Relaxed structures: NaZn2Al2

Shear strain was applied to NaZn2Al2 between [001] and [110]. The strain is the decrease of the right angle between them, in hundredths of a radian. Indices refer to the conventional cell of the ordered crystal (I4/mmm). Only the atoms relaxed in the strained cells.

NaZn2Al2 (I4/mmm), unstable to distortion according to a learned potential, relaxed in LDA (VASP):
{"group": "I4/mmm", "cell": {"a": 3.903, "c": 11.909}, "sites": [["Al", "4e", 0, 0, 0.3909], ["Na", "2a", 0, 0, 0], ["Zn", "4d", 0, 0.5, 0.25]]}

NaZn2Al2 (I4/mmm), +1.2% shear strain between [001] and [110], relaxed in LDA (VASP):
{"group": "C2/m", "cell": {"a": 5.52, "b": 5.52, "c": 6.533, "beta": 114.3}, "sites": [["Al", "4i", 0.1089, 0.5, 0.2183], ["Na", "2a", 0, 0, 0], ["Zn", "4h", 0, 0.2478, 0.5]]}

NaZn2Al2 (I4/mmm), +2.4% shear strain between [001] and [110], relaxed in LDA (VASP):
{"group": "C2/m", "cell": {"a": 5.52, "b": 5.52, "c": 6.503, "beta": 113.73}, "sites": [["Al", "4i", 0.1087, 0.5, 0.2184], ["Na", "2a", 0, 0, 0], ["Zn", "4h", 0, 0.2454, 0.5]]}

NaZn2Al2 (I4/mmm), +3.6% shear strain between [001] and [110], relaxed in LDA (VASP):
{"group": "C2/m", "cell": {"a": 5.521, "b": 5.52, "c": 6.473, "beta": 113.16}, "sites": [["Al", "4i", 0.1084, 0.5, 0.2185], ["Na", "2a", 0, 0, 0], ["Zn", "4h", 0, 0.243, 0.5]]}
